Computed properties of LaTi2BiO6 (Cm)

The starting structure is that of BiFeO3 (R3m), with Fe replaced by Ti and half of the Bi replaced by La in one ordered arrangement.

Structure relaxed by PBEsol in the program GPAW. Relaxed separately: the machine-learned potential SevenNet-l3i5.

Computing times, on virtual CPUs of a shared server
Method | k-points | One run
PBEsol (GPAW) | 8×8×4 | 4.5 min on 8 CPUs
r2SCAN (VASP) | 8×8×4 | not given
HSE06 (VASP) | 4×4×2 | not given
SevenNet-l3i5 | n/a | 1 s on 1 CPU
One run is the wall time to compute the 10-atom cell from scratch, at fixed geometry with those k-points, plus any analysis of its bands, orbitals and charges, which differs between methods.

A machine-learned potential finds that this structure, once disturbed, distorts and gains at least 85 meV per atom. The density of states is a broadened average over interpolated bands, and can be 20% or more from the value at the Fermi level itself.

Property | Method and value
Formation energy (eV/atom) | PBEsol gives −2.688, SevenNet-l3i5 gives −2.632
Volume per atom (Å³) | PBEsol gives 12.12, SevenNet-l3i5 gives 12.76
Density of states at E_F (states/eV per atom) | PBEsol gives 0.22

It has no band gap in PBEsol, and the states at the Fermi level are mainly Ti d.

At 0 K, SevenNet-l3i5 finds it unstable, with imaginary vibration at the zone centre (down to 31i cm⁻¹).

The crystal is monoclinic, Cm (No. 8), with a = 5.723 Å, b = 5.419 Å, c = 7.864 Å, β = 96.2°. Its sites are O 4b (0.362, 0.236, 0.511), 2a (0.035, 0, 0.782), 4b (0.266, 0.256, 0.051), 2a (0.066, 0, 0.280); Ti 2a (0.090, 0, 0.534), 2a (0.020, 0, 0.025); La 2a (0.539, 0, 0.268); Bi 2a (0.540, 0, 0.760).